Relaxed structures: In3Ga3AlAs7

In In3Ga3AlAs7, one Ga atom in 9 (site 2 of 3) was replaced by Fe or Zn. All runs used one cell of 42 atoms, in which the atoms and the lattice relaxed.

In3Ga3AlAs7 (Cm), relaxed in r2SCAN:
{"group": "Cm", "cell": {"a": 18.093, "b": 4.138, "c": 10.119, "beta": 112.03}, "sites": [["Al", "2a", 0.2911, 0, 0.8529], ["As", "2a", 0.0639, 0.5, 0.4586], ["As", "2a", 0.1352, 0, 0.1642], ["As", "2a", 0.2239, 0.5, 0.8819], ["As", "2a", 0.2931, 0, 0.6096], ["As", "2a", 0.3624, 0.5, 0.3304], ["As", "2a", 0.4268, 0, 0.0407], ["As", "2a", 0.4935, 0.5, 0.7618], ["Ga", "2a", 0.3596, 0.5, 0.5734], ["Ga", "2a", 0.4266, 0, 0.2862], ["Ga", "2a", 0.4943, 0.5, 0.005], ["In", "2a", 0.0705, 0.5, 0.721], ["In", "2a", 0.1433, 0, 0.4278], ["In", "2a", 0.2159, 0.5, 0.1364]]}

In3Ga3AlAs7 (Cm), relaxed in PBEsol:
{"group": "Cm", "cell": {"a": 18.038, "b": 4.131, "c": 10.092, "beta": 112.02}, "sites": [["Al", "2a", 0.291, 0, 0.8527], ["As", "2a", 0.064, 0.5, 0.4589], ["As", "2a", 0.1354, 0, 0.1645], ["As", "2a", 0.2238, 0.5, 0.8819], ["As", "2a", 0.2931, 0, 0.609], ["As", "2a", 0.3624, 0.5, 0.3301], ["As", "2a", 0.4269, 0, 0.041], ["As", "2a", 0.4936, 0.5, 0.7618], ["Ga", "2a", 0.3595, 0.5, 0.5731], ["Ga", "2a", 0.4264, 0, 0.2861], ["Ga", "2a", 0.4942, 0.5, 0.0053], ["In", "2a", 0.0705, 0.5, 0.7212], ["In", "2a", 0.1433, 0, 0.428], ["In", "2a", 0.2159, 0.5, 0.1364]]}

In3Ga3AlAs7 (Cm), relaxed in r2SCAN+rVV10:
{"group": "Cm", "cell": {"a": 18.025, "b": 4.122, "c": 10.079, "beta": 112.03}, "sites": [["Al", "2a", 0.2911, 0, 0.8527], ["As", "2a", 0.0638, 0.5, 0.4587], ["As", "2a", 0.1352, 0, 0.1641], ["As", "2a", 0.2239, 0.5, 0.8817], ["As", "2a", 0.2931, 0, 0.6092], ["As", "2a", 0.3625, 0.5, 0.3303], ["As", "2a", 0.4268, 0, 0.041], ["As", "2a", 0.4934, 0.5, 0.762], ["Ga", "2a", 0.3596, 0.5, 0.5732], ["Ga", "2a", 0.4265, 0, 0.2861], ["Ga", "2a", 0.4942, 0.5, 0.0053], ["In", "2a", 0.0705, 0.5, 0.7213], ["In", "2a", 0.1434, 0, 0.4279], ["In", "2a", 0.216, 0.5, 0.1364]]}

Fe substituting for Ga (site 2 of 3) in In3Ga3AlAs7 (Cm), 1 in 9, spin-polarized, relaxed in r2SCAN:
42
Lattice="-3.8011 0 9.3781 -9.0347 -6.2079 -0.0029 9.0347 -6.2079 0.0029" pbc="T T T"
As 4.534 -8.275 1.103
As -4.49 -6.208 1.11
As 4.534 -4.141 1.103
Al -5.817 -8.276 1.373
Al 3.202 -6.208 1.381
Al -5.817 -4.139 1.373
As -0.79 -8.281 2.24
As -9.825 -6.208 2.229
As -0.79 -4.135 2.24
In -2.34 -10.349 2.613
In -2.333 -6.208 2.631
In -2.34 -2.067 2.613
As -6.773 -8.27 3.655
As 2.251 -6.208 3.667
As -6.773 -4.145 3.655
Ga 0.92 -8.286 4.007
Ga -8.119 -6.208 3.997
Ga 0.92 -4.13 4.007
As -3.214 -10.347 5.075
As -3.16 -6.208 5.12
As -3.214 -2.069 5.075
In -4.756 -8.266 5.364
In 4.265 -6.208 5.373
In -4.756 -4.149 5.364
As -0.086 -8.27 6.271
As -9.09 -6.208 6.278
As -0.086 -4.146 6.271
Ga -1.383 -10.352 6.691
Fe -1.357 -6.208 6.715
Ga -1.383 -2.064 6.691
As -5.618 -8.279 7.835
As 3.403 -6.208 7.841
As -5.618 -4.137 7.835
In 1.835 -8.28 8.088
In -7.178 -6.208 8.1
In 1.835 -4.136 8.088
As -2.325 -10.347 8.993
As -2.319 -6.208 8.978
As -2.325 -2.069 8.993
Ga -3.677 -8.274 9.337
Ga -12.717 -6.208 9.326
Ga -3.677 -4.142 9.337

Fe substituting for Ga (site 2 of 3) in In3Ga3AlAs7 (Cm), 1 in 9, spin-polarized, relaxed in PBEsol:
42
Lattice="-3.7927 0 9.351 -9.0092 -6.1752 -0.0006 9.0092 -6.1752 0.0006" pbc="T T T"
As 4.525 -8.23 1.096
As -4.471 -6.175 1.111
As 4.525 -4.12 1.096
Al -5.804 -8.233 1.369
Al 3.18 -6.175 1.372
Al -5.804 -4.117 1.369
As -0.784 -8.232 2.234
As -9.798 -6.175 2.223
As -0.784 -4.118 2.234
In -2.334 -10.291 2.6
In -2.335 -6.175 2.645
In -2.334 -2.059 2.6
As -6.756 -8.226 3.652
As 2.241 -6.175 3.66
As -6.756 -4.125 3.652
Ga 0.913 -8.241 4.01
Ga -8.099 -6.175 3.991
Ga 0.913 -4.11 4.01
As -3.204 -10.287 5.057
As -3.099 -6.175 5.147
As -3.204 -2.063 5.057
In -4.742 -8.205 5.345
In -4.742 -4.145 5.345
In 4.245 -6.175 5.357
As -0.113 -8.18 6.255
As -9.068 -6.175 6.264
As -0.113 -4.17 6.255
Ga -1.371 -10.281 6.671
Fe -1.348 -6.175 6.709
Ga -1.371 -2.069 6.671
As -5.604 -8.237 7.808
As 3.387 -6.175 7.816
As -5.604 -4.113 7.808
In 1.811 -8.236 8.052
In -7.162 -6.175 8.078
In 1.811 -4.115 8.052
As -2.295 -6.175 8.91
As -2.324 -10.289 8.961
As -2.324 -2.062 8.961
Ga -3.661 -8.217 9.307
Ga -12.681 -6.175 9.296
Ga -3.661 -4.133 9.307

Fe substituting for Ga (site 2 of 3) in In3Ga3AlAs7 (Cm), 1 in 9, spin-polarized, relaxed in r2SCAN+rVV10:
42
Lattice="-3.7865 0 9.3413 -9.0007 -6.1843 -0.0032 9.0007 -6.1843 0.0032" pbc="T T T"
As 4.516 -8.244 1.1
As -4.473 -6.184 1.107
As 4.516 -4.125 1.1
Al -5.796 -8.245 1.369
Al 3.188 -6.184 1.378
Al -5.796 -4.124 1.369
As -0.784 -8.25 2.23
As -9.786 -6.184 2.218
As -0.784 -4.119 2.23
In -2.33 -10.31 2.6
In -2.322 -6.184 2.62
In -2.33 -2.059 2.6
As -6.75 -8.238 3.643
As -6.75 -4.13 3.643
As 2.239 -6.184 3.656
Ga 0.916 -8.255 3.994
Ga -8.09 -6.184 3.983
Ga 0.916 -4.114 3.994
As -3.2 -10.307 5.054
As -3.144 -6.184 5.101
As -3.2 -2.061 5.054
In -4.738 -8.234 5.342
In -4.738 -4.134 5.342
In 4.247 -6.184 5.351
As -0.087 -8.238 6.246
As -0.087 -4.13 6.246
As -9.057 -6.184 6.253
Ga -1.376 -10.312 6.665
Fe -1.348 -6.184 6.691
Ga -1.376 -2.056 6.665
As -5.596 -8.247 7.805
As 3.39 -6.184 7.812
As -5.596 -4.121 7.805
In 1.827 -8.249 8.056
In -7.152 -6.184 8.068
In 1.827 -4.12 8.056
As -2.31 -6.184 8.94
As -2.316 -10.308 8.955
As -2.316 -2.061 8.955
Ga -3.661 -8.242 9.298
Ga -12.667 -6.184 9.286
Ga -3.661 -4.126 9.298

Zn substituting for Ga (site 2 of 3) in In3Ga3AlAs7 (Cm), 1 in 9, relaxed in r2SCAN:
42
Lattice="-3.8088 0 9.3899 -9.0494 -6.1859 -0.0014 9.0494 -6.1859 0.0014" pbc="T T T"
As 4.547 -8.244 1.1
As -4.494 -6.186 1.081
As 4.547 -4.128 1.1
Al -5.825 -8.246 1.366
Al 3.195 -6.186 1.392
Al -5.825 -4.126 1.366
As -0.794 -8.247 2.249
As -9.843 -6.186 2.232
As -0.794 -4.125 2.249
In -2.351 -10.307 2.624
In -2.364 -6.186 2.641
In -2.351 -2.065 2.624
As -6.787 -8.245 3.648
As -6.787 -4.126 3.648
As 2.251 -6.186 3.683
Ga 0.908 -8.261 4.031
Ga -8.133 -6.186 3.998
Ga 0.908 -4.111 4.031
As -3.218 -10.308 5.089
As -3.182 -6.186 5.101
As -3.218 -2.064 5.089
In -4.774 -8.218 5.359
In 4.259 -6.186 5.39
In -4.774 -4.154 5.359
As -0.071 -8.243 6.284
As -9.109 -6.186 6.277
As -0.071 -4.129 6.284
Ga -1.371 -10.297 6.699
Zn -1.374 -6.186 6.738
Ga -1.371 -2.075 6.699
As -5.607 -8.248 7.843
As -5.607 -4.124 7.843
As 3.409 -6.186 7.859
In 1.832 -8.265 8.087
In -7.188 -6.186 8.089
In 1.832 -4.107 8.087
As -2.332 -10.303 8.999
As -2.314 -6.186 9.01
As -2.332 -2.069 8.999
Ga -12.733 -6.186 9.339
Ga -3.672 -8.219 9.364
Ga -3.672 -4.153 9.364

Zn substituting for Ga (site 2 of 3) in In3Ga3AlAs7 (Cm), 1 in 9, relaxed in PBEsol:
42
Lattice="-3.798 0 9.3653 -9.0217 -6.1717 -0.0006 9.0217 -6.1717 0.0006" pbc="T T T"
As 4.537 -8.224 1.095
As -4.476 -6.172 1.078
As 4.537 -4.119 1.095
Al -5.808 -8.227 1.364
Al 3.184 -6.172 1.39
Al -5.808 -4.117 1.364
As -0.792 -8.227 2.242
As -9.815 -6.172 2.226
As -0.792 -4.117 2.242
In -2.343 -10.282 2.617
In -2.357 -6.172 2.635
In -2.343 -2.061 2.617
As -6.769 -8.227 3.644
As -6.769 -4.117 3.644
As 2.241 -6.172 3.678
Ga 0.904 -8.242 4.024
Ga -8.11 -6.172 3.992
Ga 0.904 -4.102 4.024
As -3.21 -10.284 5.074
As -3.162 -6.172 5.094
As -3.21 -2.059 5.074
In -4.758 -8.196 5.342
In -4.758 -4.147 5.342
In 4.245 -6.172 5.375
As -0.077 -8.216 6.27
As -9.083 -6.172 6.264
As -0.077 -4.127 6.27
Ga -1.365 -10.273 6.683
Zn -1.365 -6.172 6.723
Ga -1.365 -2.071 6.683
As -5.591 -8.23 7.818
As 3.393 -6.172 7.836
As -5.591 -4.114 7.818
In 1.824 -8.248 8.064
In -7.166 -6.172 8.067
In 1.824 -4.096 8.064
As -2.329 -10.279 8.972
As -2.306 -6.172 8.975
As -2.329 -2.065 8.972
Ga -3.66 -8.199 9.337
Ga -12.694 -6.172 9.314
Ga -3.66 -4.144 9.337

Zn substituting for Ga (site 2 of 3) in In3Ga3AlAs7 (Cm), 1 in 9, relaxed in r2SCAN+rVV10:
42
Lattice="-3.7944 0 9.3533 -9.0158 -6.1612 -0.0016 9.0158 -6.1612 0.0016" pbc="T T T"
As 4.53 -8.21 1.097
As -4.477 -6.161 1.077
As 4.53 -4.112 1.097
Al -5.805 -8.213 1.362
Al 3.182 -6.161 1.389
Al -5.805 -4.11 1.362
As -0.789 -8.214 2.238
As -9.804 -6.161 2.221
As -0.789 -4.109 2.238
In -2.341 -10.266 2.612
In -2.354 -6.161 2.629
In -2.341 -2.057 2.612
As -6.764 -8.213 3.636
As -6.764 -4.11 3.636
As 2.24 -6.161 3.671
Ga 0.903 -8.228 4.017
Ga -8.105 -6.161 3.985
Ga 0.903 -4.095 4.017
As -3.205 -10.267 5.068
As -3.166 -6.161 5.083
As -3.205 -2.055 5.068
In -4.757 -8.185 5.337
In -4.757 -4.138 5.337
In 4.241 -6.161 5.37
As -0.072 -8.209 6.26
As -9.077 -6.161 6.253
As -0.072 -4.113 6.26
Ga -1.366 -10.256 6.674
Zn -1.366 -6.161 6.713
Ga -1.366 -2.067 6.674
As -5.585 -8.216 7.813
As 3.396 -6.161 7.83
As -5.585 -4.107 7.813
In 1.823 -8.232 8.056
In -7.162 -6.161 8.057
In 1.823 -4.09 8.056
As -2.323 -10.262 8.962
As -2.304 -6.161 8.971
As -2.323 -2.061 8.962
Ga -3.656 -8.186 9.325
Ga -12.683 -6.161 9.3
Ga -3.656 -4.136 9.325
